LaZnSbS (P4/nmm)

LaZnSbS was built from LaZnSbO (P4/nmm) by replacing O by S.

Method
PBE: plane-wave DFT, gave the structure
SevenNet-l3i5: machine-learned potential, relaxed for itself

Computing times, on virtual CPUs of a shared Intel Xeon (Granite Rapids) server
Method | k-points | One run
PBE | 8×8×4 | 2.3 min on 1 CPU
SevenNet-l3i5 | n/a | under 1 s on 1 CPU
One run is the wall time to compute the 8-atom cell from scratch, at fixed geometry with those k-points, plus any analysis of its bands, orbitals and charges, which differs between methods.

The density of states is a broadened average over interpolated bands, and can be 20% or more from the value at the Fermi level itself. The formation energy's elemental references include the S8 molecule.

Structure
Tetragonal, P4/nmm (No. 129, origin choice 1), with a = 4.645 Å, c = 9.521 Å
S 2a (0, 0, 0)
Zn 2b (0, 0, 1/2)
Sb 2c (0, 1/2, 0.333)
La 2c (1/2, 0, 0.165)

Stability
At 0 K, PBE finds no imaginary vibration at the zone centre.

Properties
Property | PBE | SevenNet-l3i5
Formation energy (eV/atom) | −1.073 | −1.146
Volume per atom (Å³) | 25.68 | 25.03
Bulk modulus (GPa) | 37 | 53
Density of states at E_F (states/eV per atom) | 0.13 | n/a
Shear modulus (GPa) | 12 | 7
Debye temperature from elasticity (K) | 164 | 125
Highest phonon at Γ (cm⁻¹) | 287 | 269

It has no band gap in PBE, and the states at the Fermi level are mainly Sb p.